Relaxed structures: SrSnO3

Films of SrSnO3 with (100) faces were cut to different thicknesses. Each has the bulk's composition, and bare surfaces. The in-plane lattice was held at the bulk's, and all atoms relaxed.

SrSnO3 (Pnma), relaxed in PBE (VASP):
{"group": "Pnma", "cell": {"a": 5.818, "b": 8.191, "c": 5.785}, "sites": [["O", "4c", 0.0187, 0.75, 0.5741], ["O", "8d", 0.214, 0.5391, 0.2131], ["Sn", "4b", 0, 0, 0.5], ["Sr", "4c", 0.0328, 0.25, 0.9929]]}

The (100) surface of SrSnO3 (Pnma), 5.8 Å film, relaxed in PBE (VASP):
20
Lattice="8.1912 0 0 0 5.7851 0 0 0 18.4013" pbc="T T F"
O 4.195 1.6 6.732
O 8.092 1.6 6.732
Sr 2.048 2.681 7.147
Sr 6.143 2.997 7.448
O 6.143 5.479 7.925
Sn 4.141 0.202 8.115
Sn 8.146 0.202 8.115
O 2.048 0.42 8.293
O 0.26 3.979 8.414
O 3.836 3.979 8.414
O 4.355 1.086 9.988
O 7.932 1.086 9.988
O 6.143 3.313 10.108
Sn 0.045 3.095 10.286
Sn 4.05 3.095 10.286
O 2.048 2.586 10.476
Sr 2.048 0.105 10.953
Sr 6.143 5.574 11.255
O 0.1 4.493 11.67
O 3.996 4.493 11.67

The (100) surface of SrSnO3 (Pnma), 8.7 Å film, relaxed in PBE (VASP):
30
Lattice="8.1912 0 0 0 5.7851 0 0 0 21.3106" pbc="T T F"
O 4.218 1.648 6.69
O 8.069 1.648 6.69
Sr 2.048 2.697 7.323
O 6.143 5.242 7.682
O 2.048 0.167 7.795
Sr 6.143 2.786 7.787
Sn 4.16 0.061 7.851
Sn 8.126 0.061 7.851
O 0.282 4.011 8.796
O 3.814 4.011 8.796
O 4.36 1.131 9.609
O 7.927 1.131 9.609
Sr 2.048 5.747 10.376
O 6.143 3.282 10.545
Sn 0 2.893 10.655
Sn 4.096 2.893 10.655
O 2.048 2.503 10.766
Sr 6.143 0.038 10.935
O 0.265 4.654 11.702
O 3.831 4.654 11.702
O 4.377 1.774 12.515
O 7.909 1.774 12.515
Sr 2.048 2.999 13.523
O 6.143 5.618 13.516
Sn 0.065 5.724 13.459
Sn 4.031 5.724 13.459
O 2.048 0.543 13.628
Sr 6.143 3.088 13.988
O 0.123 4.137 14.621
O 3.973 4.137 14.621

The (100) surface of SrSnO3 (Pnma), 11.6 Å film, relaxed in PBE (VASP):
40
Lattice="8.1912 0 0 0 5.7851 0 0 0 24.22" pbc="T T F"
O 4.202 1.695 6.681
O 8.084 1.695 6.681
Sr 2.048 2.737 7.35
O 6.143 5.285 7.63
Sr 6.143 2.832 7.73
O 2.048 0.211 7.847
Sn 4.161 0.114 7.854
Sn 8.126 0.114 7.854
O 0.267 4.059 8.795
O 3.829 4.059 8.795
O 4.384 1.167 9.6
O 7.903 1.167 9.6
Sr 2.048 0.007 10.469
O 6.143 3.352 10.537
Sn 4.113 2.953 10.611
Sn 8.174 2.953 10.611
O 2.048 2.556 10.683
Sr 6.143 0.067 10.978
O 0.278 4.63 11.833
O 3.818 4.63 11.833
O 4.373 1.737 12.387
O 7.914 1.737 12.387
Sr 2.048 2.96 13.242
O 6.143 5.448 13.537
Sn 0.018 0.06 13.609
Sn 4.078 0.06 13.609
O 2.048 0.459 13.683
Sr 6.143 2.899 13.751
O 0.289 4.06 14.62
O 3.807 4.06 14.62
O 4.362 1.166 15.425
O 7.924 1.166 15.425
Sn 0.066 3.006 16.365
Sn 4.03 3.006 16.365
O 6.143 3.104 16.373
Sr 2.048 5.724 16.49
O 2.048 2.393 16.59
Sr 6.143 5.629 16.87
O 0.107 4.587 17.539
O 3.989 4.587 17.539
